Computed properties of Mo6W5Ru (Immm)

Mo6W5Ru was modelled from Ta6W5Ru (Immm) by replacing Ta by Mo.

We optimised the atoms and lattice with plane-wave r2SCAN in VASP, keeping the symmetry. For comparison we relaxed it with the machine-learned potential PET-OMat-S.

Computing times, on virtual CPUs of a shared Intel Xeon server
Method | k-points | One run
r2SCAN (VASP) | 7×7×7 | not given
r2SCAN (GPAW) | 7×7×7 | 17 min on 8 CPUs
MGGAC (VASP) | 7×7×7 | not given
PET-OMat-S | n/a | under 1 s on 1 CPU
One run is the wall time to compute the 12-atom cell from scratch, at fixed geometry with those k-points, plus any analysis of its bands, orbitals and charges, which differs between methods.

The density of states is a broadened average over interpolated bands, and can be 20% or more from the value at the Fermi level itself.

The crystal is orthorhombic (Immm). Its primitive cell in extended XYZ format, in Å:
12
Lattice="-4.4524 0 0 0 6.3153 0 2.2262 -3.1577 -6.6828" pbc="T T T"
Ru -2.226 3.158 0
Mo 0 1.555 0
Mo 0 4.76 0
Mo -2.226 4.747 -2.237
Mo 0 -1.589 -4.445
Mo -2.226 1.568 -2.237
Mo 0 1.589 -4.445
W -2.226 0 0
W -2.226 3.158 -4.444
W 0 0 -2.239
W 0 3.158 -2.183
W -2.226 0 -4.499

Formation energy (eV/atom): r2SCAN gives 0.058, PET-OMat-S gives 0.046
Volume per atom (Å³): r2SCAN gives 15.66, PET-OMat-S gives 15.80
Bulk modulus (GPa): PET-OMat-S gives 267
Density of states within 0.4 eV of E_F (states/eV per atom): r2SCAN gives 0.73

It has no band gap in r2SCAN.

At 0 K, PET-OMat-S finds no imaginary vibration in a supercell of 48 atoms. In r2SCAN it is unstable against its elements.